Trigonal PbSWO6 from first principles

This crystal was derived from BaTeWO6 (P3) by replacing Te by S, then replacing Ba by Pb.

How was it computed?
Structure relaxed by PBEsol in our DFT code. Relaxed separately: the hybrid HSE06 (our DFT code) and the machine-learned potential SevenNet-0.

Computing times, on virtual CPUs of a shared AMD EPYC server
Method | k-points | One run
PBEsol (our DFT code) | 6×6×5 | 28 s on 1 CPU
r2SCAN (VASP) | 6×6×5 | not given
rMS-RPBEl (VASP) | 6×6×5 | not given
DD-r2SCANH (VASP) | 3×3×3 | not given
HSE06 (our DFT code) | 3×3×3 | 47 s on 1 CPU
SevenNet-0 | n/a | under 1 s on 1 CPU
One run is the wall time to compute the 9-atom cell from scratch, at fixed geometry with those k-points, plus any analysis of its bands, orbitals and charges, which differs between methods. One run of DD-r2SCANH (VASP) leaves out the run for its permittivity. Semilocal runs correct the energies, forces and stresses of HSE06 (our DFT code) for a coarse k-mesh, and a single run's time leaves them out.

Spin-orbit coupling is left out of the properties listed below, though the crystal holds Pb and W. The formation energy's elemental references include the S8 molecule. The HSE06 k-mesh is coarse, which can put its gap about 0.05 eV off.

Where are the atoms?
The crystal is trigonal (P3). Its primitive cell in JSON:
{"lattice_angstrom": [[5.3667, 0.0, 0.0], [-2.6834, 4.6477, 0.0], [0.0, 0.0, 5.2607]], "species": ["O", "O", "O", "O", "O", "O", "S", "Pb", "W"], "fractional": [[0.972, 0.5089, 0.2364], [0.4911, 0.4632, 0.2364], [0.5368, 0.028, 0.2364], [0.1084, 0.3381, 0.6737], [0.6619, 0.7703, 0.6737], [0.2297, 0.8916, 0.6737], [0.6667, 0.3333, 0.365], [0.0, 0.0, 0.9936], [0.3333, 0.6667, 0.5208]]}

What does the calculation predict?
Property | PBEsol | HSE06 | SevenNet-0
Band gap (eV) | 2.81 | 4.11 | n/a
Formation energy (eV/atom) | −1.640 | −1.566 | n/a
Volume per atom (Å³) | 14.58 | 15.19 | 15.59
Mean static permittivity | 17.8 | n/a | n/a
Bulk modulus (GPa) | 44 | 39 | 39
Harmonic-mean electron mass (m_e) | 1.110 | 1.010 | n/a

In PBEsol the gap is nearly direct; the valence edge is mainly O p.

What is known of its stability?
At 0 K, PBEsol finds no imaginary vibration at the zone centre.